Computed properties of VTiCN (I41md)

This crystal was built from VNbCN (I41md; itself made from NbN by substitution) by replacing Nb by Ti.

Our DFT code relaxed the cell in r2SCAN, with our DFT code's soft PAW datasets, plane waves to 500 eV, Gaussian smearing of 0.1 eV. That geometry also served for the hybrid HSE06 (our DFT code). A copy was also relaxed with PBEsol (our DFT code) and the machine-learned potential SevenNet-l3i5.

Computing times, on virtual CPUs of a shared AMD EPYC server
Method | k-points | One run
r2SCAN (our DFT code) | 13×13×13 | 1.8 min on 1 CPU
r2SCAN (GPAW) | 13×13×13 | not given
PBEsol (our DFT code) | 13×13×13 | 58 s on 1 CPU
mBEEF (VASP) | 13×13×13 | not given
rSCAN (VASP) | 13×13×13 | not given
HSE06 (our DFT code) | 11×11×11 | 75 s on 12 CPUs
SevenNet-l3i5 | n/a | under 1 s on 1 CPU
PBEsol+DMFT (w2dynamics) | 12×12×12 | not given
One run is the wall time to compute the 8-atom cell from scratch, at fixed geometry with those k-points, plus any analysis of its bands, orbitals and charges, which differs between methods. DMFT's k-points and times are for primitive cells, which can have fewer atoms, and one run covers its bands and all the iterations of its loop.

The formation energy's elemental references include diamond-cubic C. HSE06 tends to make a metal's bands too wide and its moments too large, so a GGA is often nearer to measurement. The density of states is a broadened average over interpolated bands, and can be 20% or more from the value at the Fermi level itself.

{"space_group": "I41md (No. 109)", "abc_angstrom": [4.193, 4.193, 8.44], "angles": [90, 90, 90], "sites": [["C", "4a", 0, 0, 0.752], ["N", "4a", 0, 0, 0.2512], ["V", "4a", 0, 0, 0.9917], ["Ti", "4a", 0, 0, 0.5051]]}

Property | Method and value
Formation energy (eV/atom) | r2SCAN gives −1.202, PBEsol gives −1.154, SevenNet-l3i5 gives −1.054
Volume per atom (Å³) | r2SCAN gives 9.28, PBEsol gives 9.07, SevenNet-l3i5 gives 9.42
Bulk modulus (GPa) | PBEsol gives 304, SevenNet-l3i5 gives 260
Density of states at E_F (states/eV per atom) | r2SCAN gives 0.48, HSE06 gives 0.34, PBEsol gives 0.49
Shear modulus (GPa) | PBEsol gives 210, SevenNet-l3i5 gives 123
Debye temperature from elasticity (K) | PBEsol gives 957, SevenNet-l3i5 gives 745
Highest phonon at Γ (cm⁻¹) | PBEsol gives 689, SevenNet-l3i5 gives 600

It has no band gap in r2SCAN, and the states at the Fermi level are mainly V d and Ti d. It has none in HSE06 either. Dynamical mean-field theory (PBEsol+DMFT in w2dynamics; U = 4.6 eV and J = 0.57 eV on Ti d; U = 5.8 eV and J = 0.64 eV on V d; a static U of 6 eV on N p) describes the paramagnet at 600 K. Such results depend on U and J, and some true Mott insulators stay metals. The paramagnet is a Fermi liquid. It has a mass enhancement of 1.3 and no large unscreened d moment.

At 0 K, PBEsol finds an imaginary vibration in a supercell of 512 atoms, which may only come from too few k-points.